Computed properties of Sr2IrO2S2 (I4/mmm)

The starting structure is that of Sr2IrO4 (I4/mmm), with 1/2 of the O replaced by S in one ordered arrangement.

We optimised the atoms and lattice with plane-wave PBEsol in Quantum ESPRESSO, keeping the symmetry. We then ran SCAN (VASP) on the result. For comparison we relaxed it with the machine-learned potential MACE-MPA-0.

Computing times, on virtual CPUs of a shared server
Method | k-points | One run
PBEsol (Quantum ESPRESSO) | 9×9×9 | 2.2 min on 8 CPUs
SCAN (VASP) | 9×9×9 | not given
MACE-MPA-0 | n/a | under 1 s on 1 CPU
One run is the wall time to compute the 7-atom cell from scratch, at fixed geometry with those k-points, plus any analysis of its bands, orbitals and charges, which differs between methods.

A machine-learned potential finds that this structure, once disturbed, distorts and gains at least 28 meV per atom. The density of states is a broadened average over interpolated bands, and can be 20% or more from the value at the Fermi level itself. The formation energy's elemental references include the S8 molecule. The spins were started parallel, and another order may lie lower.

data_Sr2IrO2S2
_symmetry_space_group_name_H-M 'I4/mmm'
_symmetry_Int_Tables_number 139
_cell_length_a 4.051
_cell_length_b 4.051
_cell_length_c 14.643
_cell_angle_alpha 90
_cell_angle_beta 90
_cell_angle_gamma 90
loop_
_atom_site_label
_atom_site_fract_x
_atom_site_fract_y
_atom_site_fract_z
O1 0 0.5 0
S1 0 0 0.1646
Sr1 0 0 0.3734
Ir1 0 0 0

Formation energy (eV/atom): PBEsol gives −1.608, MACE-MPA-0 gives −1.556
Spin moment per atom (μB): PBEsol gives 0.13, SCAN gives 0.14
Volume per atom (Å³): PBEsol gives 17.16, MACE-MPA-0 gives 18.54
Bulk modulus (GPa): MACE-MPA-0 gives 79
Density of states at E_F (states/eV per atom): PBEsol gives 0.56, SCAN gives 0.44

It has no band gap in PBEsol, and the states at the Fermi level are mainly Ir d and O p. In VASP, PBEsol gives a density of states at E_F of 0.63 states/eV per atom.

At 0 K, MACE-MPA-0 finds it unstable, with imaginary vibration at the zone centre (down to 131i cm⁻¹).